Relaxed structures: Fe2RhCo

Biaxial strain was applied to Fe2RhCo in the (001) plane. Positive strain is tensile. Indices refer to the conventional cell of the ordered crystal (Cmcm). On the cubic axes of the simpler crystal in which Co and Rh aren't told apart, (001) is of the type {110}. The atoms and the rest of the lattice relaxed, so that the only stress is the imposed one.

Fe2RhCo (Cmcm), -1.5% biaxial strain in the (001) plane, spin-polarized, relaxed in PBE (VASP):
{"group": "Cmcm", "cell": {"a": 5.775, "b": 8.186, "c": 4.177}, "sites": [["Co", "4c", 0, 0.3707, 0.25], ["Fe", "8g", 0.2374, 0.377, 0.75], ["Rh", "4c", 0, 0.1231, 0.75]]}

Fe2RhCo (Cmcm), +1.5% biaxial strain in the (001) plane, spin-polarized, relaxed in PBE (VASP):
{"group": "Cmcm", "cell": {"a": 5.951, "b": 8.435, "c": 4.076}, "sites": [["Co", "4c", 0, 0.3722, 0.75], ["Fe", "8g", 0.2365, 0.3769, 0.25], ["Rh", "4c", 0, 0.1238, 0.25]]}

Fe2RhCo (Cmcm), +3% biaxial strain in the (001) plane, spin-polarized, relaxed in PBE (VASP):
{"group": "Cmcm", "cell": {"a": 6.039, "b": 8.559, "c": 4.024}, "sites": [["Co", "4c", 0, 0.3732, 0.75], ["Fe", "8g", 0.2362, 0.3769, 0.25], ["Rh", "4c", 0, 0.1245, 0.25]]}

Fe2RhCo (Cmcm), +3% biaxial strain in the (001) plane, other dimensions held, spin-polarized, relaxed in PBE (VASP):
{"group": "Cmcm", "cell": {"a": 6.039, "b": 8.559, "c": 4.126}, "sites": [["Co", "4c", 0, 0.3732, 0.75], ["Fe", "8g", 0.2372, 0.3768, 0.25], ["Rh", "4c", 0, 0.1243, 0.25]]}
